Computed properties of MgLi2SiTe4 (I-42m)

MgLi2SiTe4 was derived from MgCu2SiSe4 (I-42m) by replacing Cu by Li, then replacing Se by Te.

How was it computed?
VASP relaxed the cell in HSE06, with PBE PAW potentials (Li_sv, Mg, Si, Te_GW), a 520 eV cutoff, Gaussian smearing of 0.02 eV, 25% exact exchange screened at 0.2 1/Å, and energies, forces and stresses corrected to twice the k-points along each axis by r2SCAN's change. A copy was also relaxed with r2SCAN (VASP) and the machine-learned potential PET-MAD-S 1.6.

Computing times, on virtual CPUs of a shared Intel Xeon server
Method | k-points | One run
HSE06 (VASP) | 3×3×3 | not given
r2SCAN (VASP) | 7×7×7 | not given
r2SCAN-L (VASP) | 7×7×7 | not given
SCAN (GPAW) | 7×7×7 | 5.2 min on 8 CPUs
HSEsol (VASP) | 4×4×4 | not given
PET-MAD-S 1.6 | n/a | under 1 s on 1 CPU
One run is the wall time to compute the 8-atom cell from scratch, at fixed geometry with those k-points, plus any analysis of its bands, orbitals and charges, which differs between methods. Semilocal runs correct the energies, forces and stresses of HSE06 (VASP) for a coarse k-mesh, and a single run's time leaves them out.

Spin-orbit coupling is left out of the properties listed below, though the crystal holds Te. Optical values are for the mean permittivity over polarisations, from direct transitions, broadened by 0.1 eV or more, and lack excitons, local fields and phonons. They have a k-mesh of their own (12×12×12), which can leave them a few per cent off. For HSE06 they come from its own bands, often on a coarser mesh. The onset of absorption is not the band gap. In tests on known crystals, it was typically 23% too low in PBEsol and 8% too low in r2SCAN, but 9% too high with the hybrid HSE06. In tests on transparent crystals, the index at 589 nm was typically 11% too high in PBEsol and 6% too high in r2SCAN, and 3 or 4% off with the hybrid HSE06. The HSE06 k-mesh is coarse, which can put its gap about 0.05 eV off.

Where are the atoms?
data_MgLi2SiTe4
_symmetry_space_group_name_H-M 'I-42m'
_symmetry_Int_Tables_number 121
_cell_length_a 6.188
_cell_length_b 6.188
_cell_length_c 12.604
_cell_angle_alpha 90
_cell_angle_beta 90
_cell_angle_gamma 90
loop_
_atom_site_label
_atom_site_fract_x
_atom_site_fract_y
_atom_site_fract_z
Mg1 0 0 0
Si1 0 0 0.5
Li1 0 0.5 0.25
Te1 0.2719 0.2719 0.1219

What is known of its stability?
At 0 K, PBEsol in the program VASP finds no imaginary vibration at the zone centre.

What does the calculation predict?
Property | HSE06 | r2SCAN | PET-MAD-S 1.6
Band gap (eV) | 2.29 | 1.80 | n/a
Formation energy (eV/atom) | −0.735 | −0.750 | −0.763
Volume per atom (Å³) | 30.16 | 30.31 | 30.19
Onset of strong absorption (10 per μm), in eV | 3.08 | 2.65 | n/a
Reflectance at 589 nm (%) | 19.2 | 22.9 | n/a
Refractive index at 589 nm | 2.56 | 2.83 | n/a

In HSE06 the gap is direct.